Relaxed structures: GeSiO4

Biaxial strain was applied to GeSiO4 in the (100) plane. Positive strain is tensile. Indices refer to the conventional cell of the ordered crystal (Cc). The atoms and the rest of the lattice relaxed, so that the only stress is the imposed one.

GeSiO4 (Cc), relaxed in revTPSS (VASP):
{"group": "Cc", "cell": {"a": 9.084, "b": 4.965, "c": 9.063, "beta": 113.42}, "sites": [["Ge", "4a", 0.1881, 0.1227, 0.3121], ["O", "4a", 0.1869, 0.3802, 0.1761], ["O", "4a", 0.254, 0.2417, 0.5102], ["O", "4a", 0.318, 0.1472, 0.819], ["O", "4a", 0.4911, 0.4907, 0.2464], ["Si", "4a", 0.312, 0.3758, 0.6861]]}

GeSiO4 (Cc), relaxed in BLYP (SIESTA):
{"group": "Cc", "cell": {"a": 9.13, "b": 4.925, "c": 9.044, "beta": 114.3}, "sites": [["Ge", "4a", 0.1893, 0.107, 0.3118], ["O", "4a", 0.183, 0.3641, 0.1691], ["O", "4a", 0.2489, 0.2287, 0.5124], ["O", "4a", 0.3246, 0.1659, 0.8292], ["O", "4a", 0.4914, 0.4663, 0.2417], ["Si", "4a", 0.3128, 0.3885, 0.6858]]}

GeSiO4 (Cc), -1% biaxial strain in the (100) plane, relaxed in r2SCAN (VASP):
{"group": "Cc", "cell": {"a": 9.118, "b": 4.786, "c": 8.688, "beta": 114.67}, "sites": [["Ge", "4a", 0.1874, 0.0913, 0.3131], ["O", "4a", 0.1902, 0.3338, 0.1645], ["O", "4a", 0.2538, 0.2463, 0.5089], ["O", "4a", 0.3136, 0.1902, 0.8306], ["O", "4a", 0.4924, 0.4643, 0.2471], ["Si", "4a", 0.3125, 0.4074, 0.6857]]}

GeSiO4 (Cc), -1% biaxial strain in the (100) plane, relaxed in PBEsol (GPAW):
{"group": "Cc", "cell": {"a": 9.096, "b": 4.834, "c": 8.844, "beta": 114.36}, "sites": [["Ge", "4a", 0.1877, 0.0983, 0.3123], ["O", "4a", 0.1851, 0.3467, 0.1654], ["O", "4a", 0.2536, 0.2423, 0.5097], ["O", "4a", 0.3192, 0.1786, 0.8302], ["O", "4a", 0.4921, 0.461, 0.2465], ["Si", "4a", 0.3124, 0.3999, 0.6859]]}

GeSiO4 (Cc), -1% biaxial strain in the (100) plane, relaxed in revTPSS (VASP):
{"group": "Cc", "cell": {"a": 9.126, "b": 4.916, "c": 8.973, "beta": 113.77}, "sites": [["Ge", "4a", 0.1877, 0.112, 0.3121], ["O", "4a", 0.1874, 0.3651, 0.171], ["O", "4a", 0.2542, 0.2418, 0.5106], ["O", "4a", 0.3173, 0.1629, 0.8239], ["O", "4a", 0.491, 0.4799, 0.2463], ["Si", "4a", 0.3123, 0.3863, 0.6861]]}

GeSiO4 (Cc), -1% biaxial strain in the (100) plane, relaxed in BLYP (SIESTA):
{"group": "Cc", "cell": {"a": 9.163, "b": 4.88, "c": 8.961, "beta": 114.55}, "sites": [["Ge", "4a", 0.1887, 0.0987, 0.3116], ["O", "4a", 0.1829, 0.353, 0.1651], ["O", "4a", 0.2498, 0.2304, 0.5124], ["O", "4a", 0.3241, 0.1772, 0.8326], ["O", "4a", 0.4914, 0.4569, 0.2424], ["Si", "4a", 0.3131, 0.3969, 0.6858]]}

GeSiO4 (Cc), +1% biaxial strain in the (100) plane, relaxed in r2SCAN (VASP):
{"group": "Cc", "cell": {"a": 9.052, "b": 4.883, "c": 8.862, "beta": 114.13}, "sites": [["Ge", "4a", 0.1882, 0.1098, 0.3129], ["O", "4a", 0.1901, 0.3589, 0.1729], ["O", "4a", 0.2535, 0.2459, 0.5085], ["O", "4a", 0.3138, 0.1645, 0.8225], ["O", "4a", 0.4925, 0.4839, 0.2472], ["Si", "4a", 0.3119, 0.3892, 0.6859]]}

GeSiO4 (Cc), +1% biaxial strain in the (100) plane, relaxed in PBEsol (GPAW):
{"group": "Cc", "cell": {"a": 9.011, "b": 4.931, "c": 9.023, "beta": 113.65}, "sites": [["Ge", "4a", 0.1884, 0.1187, 0.3123], ["O", "4a", 0.1842, 0.3754, 0.175], ["O", "4a", 0.2531, 0.2421, 0.5091], ["O", "4a", 0.3205, 0.1491, 0.821], ["O", "4a", 0.4921, 0.4819, 0.2464], ["Si", "4a", 0.3118, 0.3798, 0.6861]]}

GeSiO4 (Cc), +1% biaxial strain in the (100) plane, relaxed in revTPSS (VASP):
{"group": "Cc", "cell": {"a": 9.033, "b": 5.015, "c": 9.156, "beta": 113.0}, "sites": [["Ge", "4a", 0.1884, 0.1345, 0.3122], ["O", "4a", 0.186, 0.3978, 0.1821], ["O", "4a", 0.2537, 0.2418, 0.5098], ["O", "4a", 0.3191, 0.1292, 0.8133], ["O", "4a", 0.4911, 0.4978, 0.7464], ["Si", "4a", 0.3117, 0.3641, 0.6862]]}

GeSiO4 (Cc), +1% biaxial strain in the (100) plane, relaxed in BLYP (SIESTA):
{"group": "Cc", "cell": {"a": 9.075, "b": 4.978, "c": 9.141, "beta": 113.97}, "sites": [["Ge", "4a", 0.1908, 0.1182, 0.3122], ["O", "4a", 0.1837, 0.381, 0.176], ["O", "4a", 0.2433, 0.224, 0.5122], ["O", "4a", 0.3275, 0.149, 0.8257], ["O", "4a", 0.4917, 0.4794, 0.2379], ["Si", "4a", 0.3131, 0.3757, 0.686]]}

GeSiO4 (Cc), +2% biaxial strain in the (100) plane, relaxed in r2SCAN (VASP):
{"group": "Cc", "cell": {"a": 9.01, "b": 4.931, "c": 8.949, "beta": 113.77}, "sites": [["Ge", "4a", 0.1886, 0.1198, 0.3129], ["O", "4a", 0.1897, 0.3732, 0.1779], ["O", "4a", 0.2531, 0.2457, 0.5083], ["O", "4a", 0.3144, 0.1499, 0.8178], ["O", "4a", 0.4926, 0.494, 0.2471], ["Si", "4a", 0.3116, 0.3793, 0.686]]}

GeSiO4 (Cc), +2% biaxial strain in the (100) plane, relaxed in PBEsol (GPAW):
{"group": "Cc", "cell": {"a": 8.961, "b": 4.98, "c": 9.112, "beta": 113.24}, "sites": [["Ge", "4a", 0.1888, 0.1298, 0.3124], ["O", "4a", 0.1834, 0.3918, 0.1807], ["O", "4a", 0.2527, 0.242, 0.5088], ["O", "4a", 0.3214, 0.1324, 0.8158], ["O", "4a", 0.4921, 0.493, 0.2463], ["Si", "4a", 0.3115, 0.3687, 0.6861]]}

GeSiO4 (Cc), +2% biaxial strain in the (100) plane, relaxed in revTPSS (VASP):
{"group": "Cc", "cell": {"a": 8.985, "b": 5.065, "c": 9.248, "beta": 112.54}, "sites": [["Ge", "4a", 0.1887, 0.1473, 0.3122], ["O", "4a", 0.1855, 0.4166, 0.1887], ["O", "4a", 0.2533, 0.2418, 0.5094], ["O", "4a", 0.32, 0.1099, 0.8071], ["O", "4a", 0.4911, 0.4848, 0.7464], ["Si", "4a", 0.3115, 0.3514, 0.6862]]}

GeSiO4 (Cc), +2% biaxial strain in the (100) plane, relaxed in BLYP (SIESTA):
{"group": "Cc", "cell": {"a": 9.03, "b": 5.027, "c": 9.232, "beta": 113.61}, "sites": [["Ge", "4a", 0.1916, 0.1292, 0.3125], ["O", "4a", 0.184, 0.3972, 0.1822], ["O", "4a", 0.2406, 0.2214, 0.5119], ["O", "4a", 0.3292, 0.1328, 0.8215], ["O", "4a", 0.4918, 0.4918, 0.236], ["Si", "4a", 0.313, 0.364, 0.686]]}

GeSiO4 (Cc), +2% biaxial strain in the (100) plane, other dimensions held, relaxed in r2SCAN (VASP):
{"group": "Cc", "cell": {"a": 9.117, "b": 4.931, "c": 8.951, "beta": 114.86}, "sites": [["Ge", "4a", 0.1885, 0.1172, 0.3121], ["O", "4a", 0.1919, 0.3674, 0.1762], ["O", "4a", 0.2532, 0.2465, 0.5081], ["O", "4a", 0.312, 0.1553, 0.8189], ["O", "4a", 0.4928, 0.4953, 0.2482], ["Si", "4a", 0.3117, 0.3821, 0.6865]]}

GeSiO4 (Cc), +2% biaxial strain in the (100) plane, other dimensions held, relaxed in PBEsol (GPAW):
{"group": "Cc", "cell": {"a": 9.084, "b": 4.98, "c": 9.112, "beta": 114.47}, "sites": [["Ge", "4a", 0.1886, 0.1265, 0.3115], ["O", "4a", 0.1859, 0.3849, 0.1784], ["O", "4a", 0.2528, 0.2429, 0.5087], ["O", "4a", 0.3188, 0.1386, 0.8173], ["O", "4a", 0.4923, 0.4938, 0.2474], ["Si", "4a", 0.3116, 0.3721, 0.6867]]}

GeSiO4 (Cc), +2% biaxial strain in the (100) plane, other dimensions held, relaxed in revTPSS (VASP):
{"group": "Cc", "cell": {"a": 9.116, "b": 5.065, "c": 9.246, "beta": 113.85}, "sites": [["Ge", "4a", 0.1885, 0.1425, 0.3114], ["O", "4a", 0.1883, 0.4065, 0.1853], ["O", "4a", 0.2539, 0.2433, 0.5093], ["O", "4a", 0.3164, 0.1194, 0.8092], ["O", "4a", 0.4913, 0.4851, 0.7481], ["Si", "4a", 0.3115, 0.3567, 0.6867]]}

GeSiO4 (Cc), +2% biaxial strain in the (100) plane, other dimensions held, relaxed in BLYP (SIESTA):
{"group": "Cc", "cell": {"a": 9.15, "b": 5.027, "c": 9.232, "beta": 114.69}, "sites": [["Ge", "4a", 0.1912, 0.1261, 0.3118], ["O", "4a", 0.1863, 0.3905, 0.1799], ["O", "4a", 0.241, 0.2224, 0.5117], ["O", "4a", 0.3267, 0.1387, 0.8231], ["O", "4a", 0.4917, 0.4923, 0.2368], ["Si", "4a", 0.3131, 0.3672, 0.6866]]}
